Relaxed structures: Al2TiO5

In Al2TiO5, a fraction x of the Al atoms was replaced by Ga. Every composition used one cell of 16 atoms with 4 of these sites, and the atoms and the lattice relaxed.

Al2TiO5 (Cmcm), relaxed in r2SCAN (VASP):
{"group": "Cmcm", "cell": {"a": 3.596, "b": 9.348, "c": 9.665}, "sites": [["Al", "8f", 0, 0.1404, 0.5559], ["O", "4c", 0, 0.2349, 0.75], ["O", "8f", 0, 0.0445, 0.1168], ["O", "8f", 0, 0.3125, 0.0664], ["Ti", "4c", 0, 0.1847, 0.25]]}

Al3GaTi2O10 (Cm), relaxed in PBEsol (VASP):
{"group": "Cm", "cell": {"a": 9.486, "b": 3.612, "c": 9.733, "beta": 90.46}, "sites": [["Al", "2a", 0.1424, 0, 0.5549], ["Al", "2a", 0.3579, 0.5, 0.0596], ["Al", "2a", 0.3603, 0.5, 0.4426], ["Ga", "2a", 0.1357, 0, 0.9442], ["O", "2a", 0.0409, 0, 0.1236], ["O", "2a", 0.0449, 0, 0.3844], ["O", "2a", 0.1895, 0.5, 0.563], ["O", "2a", 0.1935, 0.5, 0.9303], ["O", "2a", 0.2402, 0, 0.7387], ["O", "2a", 0.2618, 0.5, 0.2525], ["O", "2a", 0.3129, 0, 0.4323], ["O", "2a", 0.3136, 0, 0.075], ["O", "2a", 0.4482, 0.5, 0.8846], ["O", "2a", 0.4577, 0.5, 0.6174], ["Ti", "2a", 0.1836, 0, 0.2528], ["Ti", "2a", 0.3169, 0.5, 0.744]]}

AlGaTiO5 (Cmc21), relaxed in PBEsol (VASP):
{"group": "Cmc2_1", "cell": {"a": 3.619, "b": 9.61, "c": 9.81}, "sites": [["Al", "4a", 0, 0.1444, 0.5585], ["Ga", "4a", 0, 0.134, 0.9434], ["O", "4a", 0, 0.0376, 0.1241], ["O", "4a", 0, 0.0522, 0.387], ["O", "4a", 0, 0.2442, 0.7404], ["O", "4a", 0, 0.3075, 0.429], ["O", "4a", 0, 0.3114, 0.071], ["Ti", "4a", 0, 0.1811, 0.2466]]}

AlGa3Ti2O10 (Cm), relaxed in PBEsol (VASP):
{"group": "Cm", "cell": {"a": 9.728, "b": 3.619, "c": 9.914, "beta": 90.72}, "sites": [["Al", "2a", 0.1431, 0, 0.0596], ["Ga", "2a", 0.1354, 0, 0.4418], ["Ga", "2a", 0.3609, 0.5, 0.5567], ["Ga", "2a", 0.3647, 0.5, 0.9442], ["O", "2a", 0.0449, 0, 0.622], ["O", "2a", 0.0496, 0, 0.887], ["O", "2a", 0.1869, 0.5, 0.0717], ["O", "2a", 0.1917, 0.5, 0.4191], ["O", "2a", 0.2472, 0, 0.2368], ["O", "2a", 0.2526, 0.5, 0.7531], ["O", "2a", 0.3045, 0, 0.5752], ["O", "2a", 0.3057, 0, 0.9336], ["O", "2a", 0.4513, 0.5, 0.3812], ["O", "2a", 0.4619, 0.5, 0.1217], ["Ti", "2a", 0.1798, 0, 0.7538], ["Ti", "2a", 0.3199, 0.5, 0.2426]]}

Ga2TiO5 (Cmcm), relaxed in r2SCAN (VASP):
{"group": "Cmcm", "cell": {"a": 3.639, "b": 9.82, "c": 9.991}, "sites": [["Ga", "8f", 0, 0.1377, 0.5582], ["O", "4c", 0, 0.2498, 0.75], ["O", "8f", 0, 0.0461, 0.1187], ["O", "8f", 0, 0.3074, 0.0752], ["Ti", "4c", 0, 0.1792, 0.25]]}

Ga2TiO5 (Cmcm), relaxed in PBEsol (VASP):
{"group": "Cmcm", "cell": {"a": 3.622, "b": 9.85, "c": 9.994}, "sites": [["Ga", "8f", 0, 0.1372, 0.5579], ["O", "4c", 0, 0.2509, 0.75], ["O", "8f", 0, 0.0457, 0.1192], ["O", "8f", 0, 0.3065, 0.0759], ["Ti", "4c", 0, 0.1786, 0.25]]}
